Trigonal WNiAl10 from first principles

WNiAl10 was derived from WMoAl10 (P312; itself made from WAl5 by substitution) by replacing Mo by Ni.

Method
The geometry is from PBEsol (Quantum ESPRESSO, 50 Ry cutoff) under symmetry constraints. Values from the machine-learned potential PET-OMat-S follow a separate relaxation.

Computing times, on virtual CPUs of a shared server
Method | k-points | One run
PBEsol (Quantum ESPRESSO) | 8×8×4 | 2.2 min on 6 CPUs
PET-OMat-S | n/a | 2.9 s on 1 CPU
One run is the wall time to compute the 12-atom cell from scratch, at fixed geometry with those k-points, plus any analysis of its bands, orbitals and charges, which differs between methods.

The density of states is a broadened average over interpolated bands, and can be 20% or more from the value at the Fermi level itself. The properties listed below are for a state with no moment on Ni.

Structure
Trigonal, P312 (No. 149), with a = 4.829 Å, c = 8.883 Å
Al 1b (0, 0, 1/2), 1a (0, 0, 0), 1d (1/3, 2/3, 1/2), 1e (2/3, 1/3, 0), 6l (0.0015, 0.3431, 0.248)
Ni 1c (1/3, 2/3, 0)
W 1f (2/3, 1/3, 1/2)

Properties
Property | PBEsol | PET-OMat-S
Formation energy (eV/atom) | −0.077 | −0.106
Volume per atom (Å³) | 14.95 | 15.30
Bulk modulus (GPa) | n/a | 111
Density of states within 0.4 eV of E_F (states/eV per atom) | 0.48 | n/a

It has no band gap in PBEsol.

Stability
At 0 K, PET-OMat-S finds no imaginary vibration in a supercell of 48 atoms.